Computed properties of CaMg2ZnN (P4/mmm)

This crystal was built from Ca3ZnN (Pm-3m) by replacing 66.7% of the Ca by Mg in an ordered pattern.

The geometry is from r2SCAN (our DFT code, 500 eV cutoff) under symmetry constraints. Single-point runs followed with RPA@r2SCAN (VASP). Values from the hybrid HSE06 (our DFT code) and PBEsol (our DFT code) follow a separate relaxation.

Computing times, on virtual CPUs of a shared AMD EPYC server
Method | k-points | One run
r2SCAN (our DFT code) | 8×8×8 | 44 s on 1 CPU
r2SCAN (GPAW) | 8×8×8 | not given
PBEsol (our DFT code) | 8×8×8 | 26 s on 1 CPU
MGGAC (VASP) | 8×8×8 | not given
r2SCAN (our DFT code, second run) | 8×8×8 | 30 s on 1 CPU
HSE06 (our DFT code) | 7×7×7 | 62 s on 2 CPUs
HSE12s (our DFT code) | 7×7×7 | 57 s on 2 CPUs
RPA@r2SCAN (VASP) | n/a | not given
One run is the wall time to compute the 5-atom cell from scratch, at fixed geometry with those k-points, plus any analysis of its bands, orbitals and charges, which differs between methods. The RPA's time for a cell covers about twenty starts of its program, on the primitive cell and several k-meshes, which count as one run.

The RPA's numerical error is about 5 meV per atom in a crystal with a clear gap and 15 in one without, or at times three times that, so it doesn't resolve smaller differences. HSE06 tends to make a metal's bands too wide and its moments too large, so a GGA is often nearer to measurement. The density of states is a broadened average over interpolated bands, and can be 20% or more from the value at the Fermi level itself.

data_CaMg2ZnN
_symmetry_space_group_name_H-M 'P4/mmm'
_symmetry_Int_Tables_number 123
_cell_length_a 4.31
_cell_length_b 4.31
_cell_length_c 4.818
_cell_angle_alpha 90
_cell_angle_beta 90
_cell_angle_gamma 90
loop_
_atom_site_label
_atom_site_fract_x
_atom_site_fract_y
_atom_site_fract_z
N1 0.5 0.5 0.5
Mg1 0 0.5 0.5
Ca1 0.5 0.5 0
Zn1 0 0 0

Property | r2SCAN | HSE06 | PBEsol | RPA@r2SCAN
Formation energy (eV/atom) | −0.410 | −0.308 | −0.385 | −0.373
Volume per atom (Å³) | 17.90 | 18.13 | 17.69 | n/a
Bulk modulus (GPa) | n/a | 63 | 64 | n/a
Density of states within 0.4 eV of E_F (states/eV per atom) | 0.43 | 0.37 | 0.46 | n/a
Shear modulus (GPa) | n/a | 41 | 43 | n/a
Debye temperature from elasticity (K) | n/a | 457 | 467 | n/a

It has no band gap in r2SCAN. It has none in HSE06 or HSE12s either.

At 0 K, PBEsol finds no imaginary vibration at the zone centre, though the machine-learned potential PET-MAD-S 1.6 finds it unstable, with imaginary vibration in a supercell of 40 atoms (down to 70i cm⁻¹).